Relaxed structures: NbIr

In NbIr, every Nb atom was replaced by Cu or Ru. Each began in the structure of NbIr, and the atoms and the lattice relaxed within its symmetry.

CuIr (P4/mmm), relaxed in LDA (GPAW):
{"group": "P4/mmm", "cell": {"a": 2.624, "c": 3.655}, "sites": [["Cu", "1d", 0.5, 0.5, 0.5], ["Ir", "1a", 0, 0, 0]]}

RuIr (P4/mmm), held on the lattice of NbIr, relaxed in LDA (GPAW):
{"group": "P4/mmm", "cell": {"a": 2.818, "c": 3.83}, "sites": [["Ir", "1a", 0, 0, 0], ["Ru", "1d", 0.5, 0.5, 0.5]]}
